Relaxed structures: GaAlAs2

In GaAlAs2, every As atom was replaced by P or Sb. Each began in the structure of GaAlAs2, and the atoms and the lattice relaxed within its symmetry.

GaAlAs2 (R3m), relaxed in PBE (VASP):
{"group": "R3m", "cell": {"a": 4.06, "c": 19.878}, "sites": [["Al", "3a", 0, 0, 0.9997], ["As", "3a", 0, 0, 0.1246], ["As", "3a", 0, 0, 0.6255], ["Ga", "3a", 0, 0, 0.5001]]}

GaAlSb2 (R3m), relaxed in PBE (VASP):
{"group": "R3m", "cell": {"a": 4.402, "c": 21.552}, "sites": [["Al", "3a", 0, 0, 0.0002], ["Ga", "3a", 0, 0, 0.4999], ["Sb", "3a", 0, 0, 0.375], ["Sb", "3a", 0, 0, 0.8749]]}

GaAlP2 (R3m), held on the lattice of GaAlAs2, relaxed in PBE (VASP):
{"group": "R3m", "cell": {"a": 4.06, "c": 19.878}, "sites": [["Al", "3a", 0, 0, 0.0002], ["Ga", "3a", 0, 0, 0.4999], ["P", "3a", 0, 0, 0.3744], ["P", "3a", 0, 0, 0.8755]]}
